Trigonal In2ZrBr6 from first principles

This crystal was built from In2ZrF6 (P-3m1) by replacing F by Br.

The geometry is from r2SCAN+rVV10 (our DFT code, 500 eV cutoff) under symmetry constraints. Single-point runs followed with the hybrid HSE06 (VASP) and the hybrid DD-RSH-CAM (VASP). Values from LDA (GPAW) follow a separate relaxation.

Computing times, on virtual CPUs of a shared AMD EPYC server
Method | k-points | One run
r2SCAN+rVV10 (our DFT code) | 4×4×4 | not given
r2SCAN+rVV10 (VASP) | 4×4×4 | not given
LDA (GPAW) | 4×4×4 | 2.1 min on 2 CPUs
MS2 (GPAW) | 4×4×4 | 5 min on 2 CPUs
DD-RSH-CAM (VASP) | 2×2×3 | not given
HSE06 (VASP) | 2×2×3 | not given
HSE06+BSE (VASP) | 4×4×5 | not given
One run is the wall time to compute the 9-atom cell from scratch, at fixed geometry with those k-points, plus any analysis of its bands, orbitals and charges, which differs between methods. One run of DD-RSH-CAM (VASP) leaves out the run for its permittivity. The time of a method with +BSE in its name includes its semilocal bands and screening, but not the run whose gap it borrows.

An atom moved by 1.2 Å as the cell relaxed, so its bonds may not be those that it was built with. A machine-learned potential finds that this structure, once disturbed, distorts and gains at least 12 meV per atom. The formation energy's elemental references include the Br2 molecule. DD-RSH-CAM is a range-separated dielectric-dependent hybrid on PBE, with full exact exchange at short range and a share 1/ε∞ at long range. Its range is here the published mean, and isn't fitted. By the cell's electronic permittivity in r2SCAN, 1/ε∞ is 21.4%.

Property | Method and value
Band gap (eV) | r2SCAN+rVV10 gives 2.29, HSE06 gives 2.87, DD-RSH-CAM gives 3.52, LDA gives 1.76
Formation energy (eV/atom) | r2SCAN+rVV10 gives −1.436, LDA gives −1.342
Volume per atom (Å³) | r2SCAN+rVV10 gives 32.09, LDA gives 29.35
Harmonic-mean electron mass (m_e) | r2SCAN+rVV10 gives 0.816, LDA gives 0.661
Harmonic-mean hole mass (m_e) | r2SCAN+rVV10 gives 0.88, LDA gives 0.70
Highest TO phonon at Γ (cm⁻¹) | r2SCAN+rVV10 gives 226

In r2SCAN+rVV10 the gap is indirect; the valence edge is mainly Br p and In s; the conduction edge is mainly Zr d. Excitons were added by the Bethe-Salpeter equation (HSE06+BSE, in VASP), on r2SCAN bands moved rigidly to the gap of HSE06. In tests, such excitons' binding energies lay 10 to 90% above those of published calculations. The ions are held still. In a polar crystal their screening weakens the real binding, at times severalfold if it is well under 1 eV. HSE06's gap is often 1 to 3 eV too narrow in a wide-gap crystal, and about 1 eV in a thin film, which puts the excitons too low by as much, and an index up to 15% too high. In HSE06+BSE, the lowest direct exciton's binding energy is 0.65 eV and the lowest bright exciton's energy is 2.57 eV. The binding energy counts from the smallest direct gap, and that exciton is bright.

At 0 K, r2SCAN+rVV10 finds it unstable, with imaginary vibration at the zone centre (down to 30i cm⁻¹).

The crystal is trigonal, P-3m1 (No. 164), with a = 7.406 Å, c = 6.079 Å. Its sites are Br 6i (0.3369, 0.1684, 0.245); Zr 1a (0, 0, 0); In 2d (1/3, 2/3, 0.156). Zr has 6 Br at 2.62 Å; In has 3 Br at 3.23 Å.